Relaxed structures: Ni3Al2

Films of Ni3Al2 with (100) faces were cut to different thicknesses. Each has the bulk's composition, and bare surfaces. The in-plane lattice was held at the bulk's, and all atoms relaxed.

The (100) surface of Ni3Al2 (Fdd2), 4.2 Å film, relaxed in r2SCAN:
10
Lattice="4.6012 0 0 -2.3006 5.9541 0 0 0 15.89" pbc="T T F"
Al 2.511 2.288 6.747
Al 0.165 3.666 6.747
Ni 0.233 1.225 6.97
Ni 2.443 4.729 6.97
Ni 2.488 0 7.158
Ni 1.338 2.977 8.732
Ni 3.593 1.752 8.92
Ni -0.917 4.202 8.92
Al 1.315 0.689 9.143
Al 1.361 5.265 9.143

The (100) surface of Ni3Al2 (Fdd2), 4.2 Å film, relaxed in PBEsol:
10
Lattice="4.6014 0 0 -2.3007 5.9449 0 0 0 15.89" pbc="T T F"
Al 2.517 2.278 6.727
Al 0.16 3.667 6.727
Ni 0.238 1.222 6.975
Ni 2.438 4.722 6.975
Ni 2.488 0 7.182
Ni 1.338 2.972 8.708
Ni 3.588 1.75 8.915
Ni -0.912 4.195 8.915
Al 1.31 0.695 9.163
Al 1.366 5.25 9.162

The (100) surface of Ni3Al2 (Fdd2), 4.2 Å film, relaxed in r2SCAN+rVV10:
10
Lattice="4.5886 0 0 -2.2943 5.9407 0 0 0 15.89" pbc="T T F"
Al 2.507 2.279 6.731
Al 0.162 3.661 6.731
Ni 0.235 1.221 6.974
Ni 2.434 4.72 6.974
Ni 2.482 0 7.176
Ni 1.334 2.97 8.714
Ni 3.581 1.75 8.916
Ni -0.913 4.191 8.916
Al 1.309 0.691 9.159
Al 1.359 5.25 9.159

The (100) surface of Ni3Al2 (Fdd2), 6.3 Å film, relaxed in r2SCAN (doubtful: the cells may differ in a second way, such as a distortion that only some of them made, so their differences needn't come from the stated change):
15
Lattice="4.6012 0 0 -2.3006 5.9541 0 0 0 17.9962" pbc="T T F"
Al 0.251 4.038 6.767
Ni 2.525 5.18 6.95
Ni 2.578 0.384 7.049
Ni 0.248 1.644 6.998
Al 2.561 2.728 7.01
Ni -1.069 4.198 8.921
Al 1.224 0.645 8.97
Ni 1.135 2.977 8.998
Al 1.224 5.309 9.026
Ni 3.532 1.756 9.075
Ni -2.023 5.57 10.947
Ni 2.525 0.775 11.047
Al 2.561 3.227 10.986
Ni 0.248 4.31 10.999
Al 0.251 1.916 11.229

The (100) surface of Ni3Al2 (Fdd2), 6.3 Å film, relaxed in PBEsol (doubtful: the cells may differ in a second way, such as a distortion that only some of them made, so their differences needn't come from the stated change):
15
Lattice="4.6014 0 0 -2.3007 5.9449 0 0 0 17.9962" pbc="T T F"
Al 0.247 4.049 6.749
Ni 2.53 5.188 6.948
Ni 0.247 1.656 7.004
Al 2.557 2.736 7.016
Ni 2.59 0.397 7.052
Ni -1.072 4.19 8.918
Al 1.226 0.645 8.968
Ni 1.12 2.972 8.998
Al 1.226 5.3 9.028
Ni 3.529 1.755 9.078
Ni -2.011 5.548 10.945
Ni 2.53 0.757 11.048
Al 2.557 3.208 10.98
Ni 0.247 4.289 10.992
Al 0.247 1.895 11.247

The (100) surface of Ni3Al2 (Fdd2), 6.3 Å film, relaxed in r2SCAN+rVV10 (doubtful: the cells may differ in a second way, such as a distortion that only some of them made, so their differences needn't come from the stated change):
15
Lattice="4.5886 0 0 -2.2943 5.9407 0 0 0 17.9962" pbc="T T F"
Al 0.25 4.036 6.757
Ni 2.521 5.176 6.948
Ni 0.247 1.644 7.005
Al 2.554 2.727 7.01
Ni 2.57 0.389 7.053
Ni -1.067 4.187 8.917
Al 1.221 0.644 8.975
Ni 1.129 2.97 8.998
Al 1.221 5.297 9.021
Ni 3.522 1.753 9.079
Ni -2.019 5.552 10.943
Ni 2.521 0.765 11.048
Al 2.554 3.214 10.986
Ni 0.247 4.296 10.992
Al 0.25 1.905 11.239

The (100) surface of Ni3Al2 (Fdd2), 8.4 Å film, relaxed in r2SCAN:
20
Lattice="4.6012 0 0 -2.3006 5.9541 0 0 0 20.1025" pbc="T T F"
Al 0.247 3.633 6.7
Ni 2.438 4.763 6.701
Ni 2.399 0.005 7.018
Al 2.557 2.341 7.107
Ni 0.2 1.22 7.177
Ni -0.996 4.179 8.714
Al 1.434 5.314 8.814
Ni 1.193 2.967 9.025
Al 1.437 0.62 9.228
Ni 3.621 1.75 9.301
Ni 0.17 4.727 10.802
Al 2.587 3.597 10.874
Ni -2.258 5.944 11.077
Al 0.284 2.337 11.288
Ni 2.455 1.202 11.388
Ni 1.351 4.197 12.926
Al -0.894 5.318 12.995
Ni -1.052 2.982 13.084
Al 3.698 0.656 13.403
Ni 1.288 1.786 13.401

The (100) surface of Ni3Al2 (Fdd2), 8.4 Å film, relaxed in PBEsol:
20
Lattice="4.6014 0 0 -2.3007 5.9449 0 0 0 20.1025" pbc="T T F"
Al 0.249 3.627 6.676
Ni 2.436 4.761 6.692
Ni 2.389 0.003 7.018
Al 2.561 2.337 7.116
Ni 0.199 1.217 7.192
Ni -0.992 4.167 8.697
Al 1.442 5.308 8.804
Ni 1.183 2.963 9.021
Al 1.442 0.618 9.242
Ni 3.621 1.751 9.316
Ni 0.17 4.724 10.786
Al 2.593 3.59 10.861
Ni -2.268 5.935 11.081
Al 0.292 2.336 11.298
Ni 2.459 1.194 11.405
Ni 1.35 4.19 12.91
Al -0.89 5.309 12.987
Ni -1.062 2.975 13.085
Al 3.7 0.655 13.427
Ni 1.286 1.789 13.41

The (100) surface of Ni3Al2 (Fdd2), 8.4 Å film, relaxed in r2SCAN+rVV10:
20
Lattice="4.5886 0 0 -2.2943 5.9407 0 0 0 20.1025" pbc="T T F"
Al 0.247 3.628 6.691
Ni 2.434 4.76 6.705
Ni 2.394 0.007 7.026
Al 2.551 2.339 7.106
Ni 0.2 1.22 7.184
Ni -0.991 4.165 8.712
Al 1.43 5.298 8.819
Ni 1.187 2.957 9.022
Al 1.431 0.615 9.234
Ni 3.608 1.744 9.302
Ni 0.166 4.714 10.8
Al 2.579 3.586 10.868
Ni -2.255 5.928 11.08
Al 0.283 2.328 11.284
Ni 2.45 1.195 11.391
Ni 1.347 4.19 12.918
Al -0.891 5.309 12.996
Ni -1.048 2.978 13.076
Al 3.689 0.658 13.412
Ni 1.286 1.79 13.398
